Relaxed structures: InGa2BP4

In InGa2BP4, every P atom was replaced by N or Sb. Each began in the structure of InGa2BP4, and the atoms and the lattice relaxed within its symmetry.

InGa2BP4 (R3m), relaxed in r2SCAN (our DFT code):
{"group": "R3m", "cell": {"a": 3.781, "c": 37.607}, "sites": [["B", "3a", 0, 0, 0.5023], ["Ga", "3a", 0, 0, 0.243], ["Ga", "3a", 0, 0, 0.7569], ["In", "3a", 0, 0, 0.001], ["P", "3a", 0, 0, 0.0682], ["P", "3a", 0, 0, 0.3048], ["P", "3a", 0, 0, 0.5543], ["P", "3a", 0, 0, 0.8194]]}

InGa2BP4 (R3m), relaxed in PBEsol (our DFT code):
{"group": "R3m", "cell": {"a": 3.761, "c": 37.514}, "sites": [["B", "3a", 0, 0, 0.502], ["Ga", "3a", 0, 0, 0.243], ["Ga", "3a", 0, 0, 0.7571], ["In", "3a", 0, 0, 0.0012], ["P", "3a", 0, 0, 0.0682], ["P", "3a", 0, 0, 0.3048], ["P", "3a", 0, 0, 0.554], ["P", "3a", 0, 0, 0.8197]]}

InGa2BP4 (R3m), relaxed in optB88-vdW (VASP):
{"group": "R3m", "cell": {"a": 3.809, "c": 37.865}, "sites": [["B", "3a", 0, 0, 0.4976], ["Ga", "3a", 0, 0, 0.243], ["Ga", "3a", 0, 0, 0.7571], ["In", "3a", 0, 0, 0.999], ["P", "3a", 0, 0, 0.1804], ["P", "3a", 0, 0, 0.4459], ["P", "3a", 0, 0, 0.6952], ["P", "3a", 0, 0, 0.9318]]}

InGa2BP4 (R3m), relaxed in MS1 (VASP):
{"group": "R3m", "cell": {"a": 3.784, "c": 37.668}, "sites": [["B", "3a", 0, 0, 0.4976], ["Ga", "3a", 0, 0, 0.2433], ["Ga", "3a", 0, 0, 0.7567], ["In", "3a", 0, 0, 0.9991], ["P", "3a", 0, 0, 0.1806], ["P", "3a", 0, 0, 0.4456], ["P", "3a", 0, 0, 0.6951], ["P", "3a", 0, 0, 0.9319]]}

InGa2BP4 (R3m), relaxed in HSE06 (our DFT code):
{"group": "R3m", "cell": {"a": 3.779, "c": 37.634}, "sites": [["B", "3a", 0, 0, 0.5022], ["Ga", "3a", 0, 0, 0.243], ["Ga", "3a", 0, 0, 0.7569], ["In", "3a", 0, 0, 0.001], ["P", "3a", 0, 0, 0.0681], ["P", "3a", 0, 0, 0.305], ["P", "3a", 0, 0, 0.5542], ["P", "3a", 0, 0, 0.8196]]}

InGa2BN4 (R3m), unstable to distortion according to a learned potential, relaxed in r2SCAN (our DFT code):
{"group": "R3m", "cell": {"a": 3.136, "c": 31.063}, "sites": [["B", "3a", 0, 0, 0.5044], ["Ga", "3a", 0, 0, 0.2413], ["Ga", "3a", 0, 0, 0.7588], ["In", "3a", 0, 0, 0.0009], ["N", "3a", 0, 0, 0.0696], ["N", "3a", 0, 0, 0.3019], ["N", "3a", 0, 0, 0.5522], ["N", "3a", 0, 0, 0.8208]]}

InGa2BN4 (R3m), unstable to distortion according to a learned potential, relaxed in PBEsol (our DFT code):
{"group": "R3m", "cell": {"a": 3.127, "c": 31.073}, "sites": [["B", "3a", 0, 0, 0.5042], ["Ga", "3a", 0, 0, 0.2414], ["Ga", "3a", 0, 0, 0.7588], ["In", "3a", 0, 0, 0.0011], ["N", "3a", 0, 0, 0.0695], ["N", "3a", 0, 0, 0.302], ["N", "3a", 0, 0, 0.5521], ["N", "3a", 0, 0, 0.821]]}

InGa2BN4 (R3m), unstable to distortion according to a learned potential, relaxed in optB88-vdW (VASP):
{"group": "R3m", "cell": {"a": 3.161, "c": 31.309}, "sites": [["B", "3a", 0, 0, 0.4955], ["Ga", "3a", 0, 0, 0.2411], ["Ga", "3a", 0, 0, 0.7587], ["In", "3a", 0, 0, 0.9991], ["N", "3a", 0, 0, 0.179], ["N", "3a", 0, 0, 0.4481], ["N", "3a", 0, 0, 0.698], ["N", "3a", 0, 0, 0.9304]]}

InGa2BN4 (R3m), unstable to distortion according to a learned potential, relaxed in HSE06 (our DFT code):
{"group": "R3m", "cell": {"a": 3.131, "c": 30.982}, "sites": [["B", "3a", 0, 0, 0.5044], ["Ga", "3a", 0, 0, 0.2413], ["Ga", "3a", 0, 0, 0.7587], ["In", "3a", 0, 0, 0.0008], ["N", "3a", 0, 0, 0.0694], ["N", "3a", 0, 0, 0.3022], ["N", "3a", 0, 0, 0.5523], ["N", "3a", 0, 0, 0.8209]]}

InGa2BSb4 (R3m), relaxed in r2SCAN (our DFT code):
{"group": "R3m", "cell": {"a": 4.258, "c": 42.264}, "sites": [["B", "3a", 0, 0, 0.5014], ["Ga", "3a", 0, 0, 0.2438], ["Ga", "3a", 0, 0, 0.7561], ["In", "3a", 0, 0, 0.001], ["Sb", "3a", 0, 0, 0.0675], ["Sb", "3a", 0, 0, 0.306], ["Sb", "3a", 0, 0, 0.5554], ["Sb", "3a", 0, 0, 0.8187]]}

InGa2BSb4 (R3m), relaxed in PBEsol (our DFT code):
{"group": "R3m", "cell": {"a": 4.231, "c": 42.103}, "sites": [["B", "3a", 0, 0, 0.501], ["Ga", "3a", 0, 0, 0.2436], ["Ga", "3a", 0, 0, 0.7565], ["In", "3a", 0, 0, 0.0013], ["Sb", "3a", 0, 0, 0.0676], ["Sb", "3a", 0, 0, 0.3058], ["Sb", "3a", 0, 0, 0.555], ["Sb", "3a", 0, 0, 0.8192]]}

InGa2BSb4 (R3m), relaxed in optB88-vdW (VASP):
{"group": "R3m", "cell": {"a": 4.299, "c": 42.672}, "sites": [["B", "3a", 0, 0, 0.5011], ["Ga", "3a", 0, 0, 0.2436], ["Ga", "3a", 0, 0, 0.7564], ["In", "3a", 0, 0, 0.0012], ["Sb", "3a", 0, 0, 0.0676], ["Sb", "3a", 0, 0, 0.3059], ["Sb", "3a", 0, 0, 0.555], ["Sb", "3a", 0, 0, 0.8191]]}

InGa2BSb4 (R3m), relaxed in MS1 (VASP):
{"group": "R3m", "cell": {"a": 4.256, "c": 42.278}, "sites": [["B", "3a", 0, 0, 0.5013], ["Ga", "3a", 0, 0, 0.2437], ["Ga", "3a", 0, 0, 0.7563], ["In", "3a", 0, 0, 0.0009], ["Sb", "3a", 0, 0, 0.0674], ["Sb", "3a", 0, 0, 0.306], ["Sb", "3a", 0, 0, 0.5554], ["Sb", "3a", 0, 0, 0.819]]}

InGa2BSb4 (R3m), relaxed in HSE06 (our DFT code):
{"group": "R3m", "cell": {"a": 4.25, "c": 42.248}, "sites": [["B", "3a", 0, 0, 0.4986], ["Ga", "3a", 0, 0, 0.2439], ["Ga", "3a", 0, 0, 0.7561], ["In", "3a", 0, 0, 0.999], ["Sb", "3a", 0, 0, 0.1811], ["Sb", "3a", 0, 0, 0.4447], ["Sb", "3a", 0, 0, 0.6939], ["Sb", "3a", 0, 0, 0.9326]]}
